Monoclinic BaMg2SbAs from first principles

BaMg2SbAs was built from BaMg2Sb2 (P-3m1) by replacing 50% of the Sb by As in an ordered pattern.

PBEsol: plane-wave DFT (VASP), gave the structure
HSE06: hybrid DFT (VASP), at the PBEsol geometry
PET-OMAD-S: machine-learned potential, relaxed for itself

Computing times, on virtual CPUs of a shared Intel Xeon server
Method | k-points | One run
PBEsol (VASP) | 6×6×6 | 4 min on 2 CPUs
HSE06 (VASP) | 3×3×3 | 3.9 min on 6 CPUs
PET-OMAD-S | n/a | under 1 s on 1 CPU
One run is the wall time to compute the 10-atom cell from scratch, at fixed geometry with those k-points, plus any analysis of its bands, orbitals and charges, which differs between methods.

The thermal expansion is from quasi-harmonic theory to first order, for the perfect crystal. Against 85 measured crystals, PBEsol's mean coefficient was typically 8% off in insulators and 12% in metals, mostly too low, and one time in ten a quarter off or more. The phonons were computed in supercells, with k-meshes of their own. The learned potential's expansion is only a rough guide: typically 10% off PBEsol's, and at times a third or more.

The crystal is monoclinic (C2/m). Its primitive cell in fractional coordinates:
a, b, c = 4.606, 8, 9.096 Å; α, β, γ = 115.81°, 104.67°, 90°
Mg 0.3132 0.9907 0.6263
Mg 0.8109 0.4682 0.6219
Mg 0.6891 0.0318 0.3781
Mg 0.1868 0.5093 0.3737
Sb 0.1308 0.7965 0.2615
Sb 0.3692 0.7035 0.7385
As 0.6364 0.3021 0.2728
As 0.8636 0.1979 0.7272
Ba 0.0025 0.0156 0.0051
Ba 0.4975 0.4844 0.9949

At 0 K, PBEsol finds no imaginary vibration at the zone centre. Its PBEsol energy of mixing from BaMg2Sb2 and BaMg2As2 in the P-3m1 structure is +14 meV/atom.

Band gap (eV): PBEsol gives 0.80, HSE06 gives 1.47
Formation energy (eV/atom): PBEsol gives −0.855, PET-OMAD-S gives −0.846
Volume per atom (Å³): PBEsol gives 28.95, PET-OMAD-S gives 28.97
Mean linear thermal expansion coefficient at 300 K (10⁻⁶/K): PBEsol gives 13.1, PET-OMAD-S gives 14.8

In PBEsol the gap is indirect; the valence edge is mainly Sb p and As p.